Relaxed structures: ZrC

The amount of Cd in ZrC was varied, by putting it in place of one Zr atom in cells of 32, 16 and 8 atoms. In each cell the atoms and the lattice relaxed.

ZrC (Fm-3m), relaxed in optB88-vdW (VASP):
{"group": "Fm-3m", "cell": {"a": 4.713}, "sites": [["C", "4b", 0, 0, 0.5], ["Zr", "4a", 0, 0, 0]]}

ZrC (Fm-3m), relaxed in LAK (VASP):
{"group": "Fm-3m", "cell": {"a": 4.746}, "sites": [["C", "4b", 0, 0, 0.5], ["Zr", "4a", 0, 0, 0]]}

Cd substituting for Zr in ZrC (Fm-3m), 6.25% Cd, relaxed in r2SCAN (our DFT code):
{"group": "Im-3m", "cell": {"a": 9.441}, "sites": [["C", "8c", 0.25, 0.25, 0.25], ["C", "12d", 0, 0.25, 0.5], ["C", "12e", 0, 0, 0.2606], ["Cd", "2a", 0, 0, 0], ["Zr", "6b", 0, 0, 0.5], ["Zr", "24h", 0, 0.2495, 0.2495]]}

Cd substituting for Zr in ZrC (Fm-3m), 6.25% Cd, relaxed in PBEsol (our DFT code):
{"group": "Im-3m", "cell": {"a": 9.354}, "sites": [["C", "8c", 0.25, 0.25, 0.25], ["C", "12d", 0, 0.25, 0.5], ["C", "12e", 0, 0, 0.2602], ["Cd", "2a", 0, 0, 0], ["Zr", "6b", 0, 0, 0.5], ["Zr", "24h", 0, 0.2496, 0.2496]]}

Cd substituting for Zr in ZrC (Fm-3m), 6.25% Cd, relaxed in HSE06 (our DFT code):
{"group": "Im-3m", "cell": {"a": 9.4}, "sites": [["C", "8c", 0.25, 0.25, 0.25], ["C", "12d", 0, 0.25, 0.5], ["C", "12e", 0, 0, 0.2609], ["Cd", "2a", 0, 0, 0], ["Zr", "6b", 0, 0, 0.5], ["Zr", "24h", 0, 0.2496, 0.2496]]}

Cd substituting for Zr in ZrC (Fm-3m), 12.5% Cd, relaxed in r2SCAN (our DFT code):
{"group": "Fm-3m", "cell": {"a": 9.456}, "sites": [["C", "8c", 0.25, 0.25, 0.25], ["C", "24e", 0, 0, 0.2589], ["Cd", "4a", 0, 0, 0], ["Zr", "4b", 0, 0, 0.5], ["Zr", "24d", 0, 0.25, 0.25]]}

Cd substituting for Zr in ZrC (Fm-3m), 12.5% Cd, relaxed in PBEsol (our DFT code):
{"group": "Fm-3m", "cell": {"a": 9.37}, "sites": [["C", "8c", 0.25, 0.25, 0.25], ["C", "24e", 0, 0, 0.2586], ["Cd", "4a", 0, 0, 0], ["Zr", "4b", 0, 0, 0.5], ["Zr", "24d", 0, 0.25, 0.25]]}

Cd substituting for Zr in ZrC (Fm-3m), 12.5% Cd, relaxed in HSE06 (our DFT code):
{"group": "Fm-3m", "cell": {"a": 9.417}, "sites": [["C", "8c", 0.25, 0.25, 0.25], ["C", "24e", 0, 0, 0.2592], ["Cd", "4a", 0, 0, 0], ["Zr", "4b", 0, 0, 0.5], ["Zr", "24d", 0, 0.25, 0.25]]}

Cd substituting for Zr in ZrC (Fm-3m), 25% Cd, relaxed in r2SCAN (our DFT code):
{"group": "Pm-3m", "cell": {"a": 4.734}, "sites": [["C", "1b", 0.5, 0.5, 0.5], ["C", "3d", 0, 0, 0.5], ["Cd", "1a", 0, 0, 0], ["Zr", "3c", 0, 0.5, 0.5]]}

Cd substituting for Zr in ZrC (Fm-3m), 25% Cd, relaxed in PBEsol (our DFT code):
{"group": "Pm-3m", "cell": {"a": 4.691}, "sites": [["C", "1b", 0.5, 0.5, 0.5], ["C", "3d", 0, 0, 0.5], ["Cd", "1a", 0, 0, 0], ["Zr", "3c", 0, 0.5, 0.5]]}

Cd substituting for Zr in ZrC (Fm-3m), 25% Cd, relaxed in optB88-vdW (VASP):
{"group": "Pm-3m", "cell": {"a": 4.743}, "sites": [["C", "1b", 0.5, 0.5, 0.5], ["C", "3d", 0, 0, 0.5], ["Cd", "1a", 0, 0, 0], ["Zr", "3c", 0, 0.5, 0.5]]}

Cd substituting for Zr in ZrC (Fm-3m), 25% Cd, relaxed in LAK (VASP):
{"group": "Pm-3m", "cell": {"a": 4.779}, "sites": [["C", "1b", 0.5, 0.5, 0.5], ["C", "3d", 0, 0, 0.5], ["Cd", "1a", 0, 0, 0], ["Zr", "3c", 0, 0.5, 0.5]]}

Cd substituting for Zr in ZrC (Fm-3m), 25% Cd, relaxed in HSE06 (our DFT code):
{"group": "Pm-3m", "cell": {"a": 4.718}, "sites": [["C", "1b", 0.5, 0.5, 0.5], ["C", "3d", 0, 0, 0.5], ["Cd", "1a", 0, 0, 0], ["Zr", "3c", 0, 0.5, 0.5]]}

Cd substituting for Zr in ZrC (Fm-3m), 25% Cd, relaxed in LDA (SIESTA):
{"group": "Pm-3m", "cell": {"a": 4.672}, "sites": [["C", "1b", 0.5, 0.5, 0.5], ["C", "3d", 0, 0, 0.5], ["Cd", "1a", 0, 0, 0], ["Zr", "3c", 0, 0.5, 0.5]]}
